Computed properties of Co6BPb2 (Fm-3m)

This crystal was built from Co6BSn2 (Fm-3m) by replacing Sn by Pb.

The geometry is from r2SCAN (VASP, 520 eV cutoff) under symmetry constraints. Values from PBEsol (VASP) and the machine-learned potential MACE-MPA-0 follow a separate relaxation.

Computing times, on virtual CPUs of a shared Intel Xeon server
Method | k-points | One run
r2SCAN (VASP) | 7×7×7 | not given
PBEsol (VASP) | 7×7×7 | not given
MACE-MPA-0 | n/a | under 1 s on 1 CPU
PBEsol+DMFT (w2dynamics) | 12×12×12 | 6.1 min on 8 CPUs
One run is the wall time to compute the 9-atom cell from scratch, at fixed geometry with those k-points, plus any analysis of its bands, orbitals and charges, which differs between methods. DMFT's k-points and times are for primitive cells, which can have fewer atoms, and one run covers its bands and all the iterations of its loop.

r2SCAN: This metal's shear constants change too much with the k-mesh or smearing to give. r2SCAN tends to overstate a metal's moments. The density of states is a broadened average over interpolated bands, and can be 20% or more from the value at the Fermi level itself. Bulk Co6BPb2 was computed with parallel spins. At its relaxed geometry under PBEsol, one antiparallel start ends within 15 meV per magnetic atom, so the true order is left open. That test may not hold for r2SCAN, which finds much larger moments.

Property | r2SCAN | PBEsol | MACE-MPA-0
Formation energy (eV/atom) | 0.302 | 0.183 | 0.252
Spin moment per atom (μB) | 1.06 | 0.34 | n/a
Volume per atom (Å³) | 13.26 | 12.09 | 12.88
Bulk modulus (GPa) | 129 | 194 | 157
Density of states within 0.4 eV of E_F (states/eV per atom) | 0.68 | 1.31 | n/a
Shear modulus (GPa) | n/a | 80 | 54

It has no band gap in r2SCAN, and the states at the Fermi level are mainly Co d. Dynamical mean-field theory (PBEsol+DMFT in w2dynamics; U = 7.3 eV and J = 0.88 eV on Co d) describes the paramagnet at 600 K. Such results depend on U and J. The paramagnet is a Fermi liquid. It has a mass enhancement of 2.1 and no large unscreened d moment.

At 0 K, PBEsol in the program GPAW finds no imaginary vibration at the zone centre. In r2SCAN it is unstable against its elements.

data_Co6BPb2
_symmetry_space_group_name_H-M 'Fm-3m'
_symmetry_Int_Tables_number 225
_cell_length_a 7.815
_cell_length_b 7.815
_cell_length_c 7.815
_cell_angle_alpha 90
_cell_angle_beta 90
_cell_angle_gamma 90
loop_
_atom_site_label
_atom_site_fract_x
_atom_site_fract_y
_atom_site_fract_z
B1 0 0 0
Co1 0 0 0.2587
Pb1 0.25 0.25 0.25